Relaxed structures: NbTi3Si8

A uniaxial stress strained NbTi3Si8 along [100]. Positive strain is tensile. Indices refer to the conventional cell of the ordered crystal (Pmm2). The atoms and the rest of the lattice relaxed, so that the only stress is the imposed one.

NbTi3Si8 (Pmm2), -2% uniaxial strain along [100], relaxed in PBEsol (VASP):
{"group": "Pmm2", "cell": {"a": 3.449, "b": 3.595, "c": 13.507}, "sites": [["Nb", "1d", 0.5, 0.5, 0.606], ["Si", "1a", 0, 0, 0.2473], ["Si", "1a", 0, 0, 0.5524], ["Si", "1b", 0, 0.5, 0.4335], ["Si", "1b", 0, 0.5, 0.7568], ["Si", "1c", 0.5, 0, 0.0604], ["Si", "1c", 0.5, 0, 0.754], ["Si", "1d", 0.5, 0.5, 0.2497], ["Si", "1d", 0.5, 0.5, 0.9431], ["Ti", "1a", 0, 0, 0.8987], ["Ti", "1b", 0, 0.5, 0.1034], ["Ti", "1c", 0.5, 0, 0.3947]]}

NbTi3Si8 (Pmm2), -1% uniaxial strain along [100], relaxed in PBEsol (VASP):
{"group": "Pmm2", "cell": {"a": 3.484, "b": 3.583, "c": 13.47}, "sites": [["Nb", "1d", 0.5, 0.5, 0.6059], ["Si", "1a", 0, 0, 0.2477], ["Si", "1a", 0, 0, 0.5529], ["Si", "1b", 0, 0.5, 0.4331], ["Si", "1b", 0, 0.5, 0.7564], ["Si", "1c", 0.5, 0, 0.0608], ["Si", "1c", 0.5, 0, 0.7545], ["Si", "1d", 0.5, 0.5, 0.2492], ["Si", "1d", 0.5, 0.5, 0.9426], ["Ti", "1a", 0, 0, 0.899], ["Ti", "1b", 0, 0.5, 0.103], ["Ti", "1c", 0.5, 0, 0.3949]]}

NbTi3Si8 (Pmm2), +1% uniaxial strain along [100], relaxed in PBEsol (VASP):
{"group": "Pmm2", "cell": {"a": 3.555, "b": 3.56, "c": 13.406}, "sites": [["Nb", "1d", 0.5, 0.5, 0.6056], ["Si", "1a", 0, 0, 0.2483], ["Si", "1a", 0, 0, 0.5537], ["Si", "1b", 0, 0.5, 0.4324], ["Si", "1b", 0, 0.5, 0.7556], ["Si", "1c", 0.5, 0, 0.0616], ["Si", "1c", 0.5, 0, 0.7553], ["Si", "1d", 0.5, 0.5, 0.2484], ["Si", "1d", 0.5, 0.5, 0.9417], ["Ti", "1a", 0, 0, 0.8996], ["Ti", "1b", 0, 0.5, 0.1024], ["Ti", "1c", 0.5, 0, 0.3954]]}

NbTi3Si8 (Pmm2), +2% uniaxial strain along [100], relaxed in PBEsol (VASP):
{"group": "Pmm2", "cell": {"a": 3.549, "b": 3.59, "c": 13.377}, "sites": [["Nb", "1d", 0.5, 0.5, 0.3946], ["Si", "1a", 0, 0, 0.4459], ["Si", "1a", 0, 0, 0.7513], ["Si", "1b", 0, 0.5, 0.2444], ["Si", "1b", 0, 0.5, 0.9381], ["Si", "1c", 0.5, 0, 0.2448], ["Si", "1c", 0.5, 0, 0.568], ["Si", "1d", 0.5, 0.5, 0.0587], ["Si", "1d", 0.5, 0.5, 0.7519], ["Ti", "1a", 0, 0, 0.1002], ["Ti", "1b", 0, 0.5, 0.6043], ["Ti", "1c", 0.5, 0, 0.8978]]}

NbTi3Si8 (Pmm2), +2% uniaxial strain along [100], other dimensions held, relaxed in PBEsol (VASP):
{"group": "Pmm2", "cell": {"a": 3.572, "b": 3.59, "c": 13.436}, "sites": [["Nb", "1d", 0.5, 0.5, 0.3945], ["Si", "1a", 0, 0, 0.4461], ["Si", "1a", 0, 0, 0.7514], ["Si", "1b", 0, 0.5, 0.2447], ["Si", "1b", 0, 0.5, 0.9385], ["Si", "1c", 0.5, 0, 0.2448], ["Si", "1c", 0.5, 0, 0.5674], ["Si", "1d", 0.5, 0.5, 0.0583], ["Si", "1d", 0.5, 0.5, 0.7517], ["Ti", "1a", 0, 0, 0.1006], ["Ti", "1b", 0, 0.5, 0.6045], ["Ti", "1c", 0.5, 0, 0.8976]]}
